Relaxed structures: BaCuRuAs2

A uniaxial stress strained BaCuRuAs2 along [001]. Positive strain is tensile. The atoms and the rest of the lattice relaxed, so that the only stress is the imposed one.

BaCuRuAs2 (I-4m2), relaxed in PBE:
{"group": "I-4m2", "cell": {"a": 4.128, "c": 12.673}, "sites": [["As", "4e", 0, 0, 0.3544], ["Ba", "2a", 0, 0, 0], ["Cu", "2d", 0, 0.5, 0.75], ["Ru", "2c", 0, 0.5, 0.25]]}

BaCuRuAs2 (I-4m2), +1% uniaxial strain along [001], relaxed in PBE:
{"group": "I-4m2", "cell": {"a": 4.114, "c": 12.797}, "sites": [["As", "4e", 0, 0, 0.3543], ["Ba", "2a", 0, 0, 0], ["Cu", "2d", 0, 0.5, 0.75], ["Ru", "2c", 0, 0.5, 0.25]]}

BaCuRuAs2 (I-4m2), +2% uniaxial strain along [001], relaxed in PBE:
{"group": "I-4m2", "cell": {"a": 4.1, "c": 12.924}, "sites": [["As", "4e", 0, 0, 0.3541], ["Ba", "2a", 0, 0, 0], ["Cu", "2d", 0, 0.5, 0.75], ["Ru", "2c", 0, 0.5, 0.25]]}

BaCuRuAs2 (I-4m2), +3% uniaxial strain along [001], relaxed in PBE:
{"group": "I-4m2", "cell": {"a": 4.086, "c": 13.051}, "sites": [["As", "4e", 0, 0, 0.354], ["Ba", "2a", 0, 0, 0], ["Cu", "2d", 0, 0.5, 0.75], ["Ru", "2c", 0, 0.5, 0.25]]}

BaCuRuAs2 (I-4m2), +3% uniaxial strain along [001], other dimensions held, relaxed in PBE:
{"group": "I-4m2", "cell": {"a": 4.128, "c": 13.051}, "sites": [["As", "4e", 0, 0, 0.3527], ["Ba", "2a", 0, 0, 0], ["Cu", "2d", 0, 0.5, 0.75], ["Ru", "2c", 0, 0.5, 0.25]]}
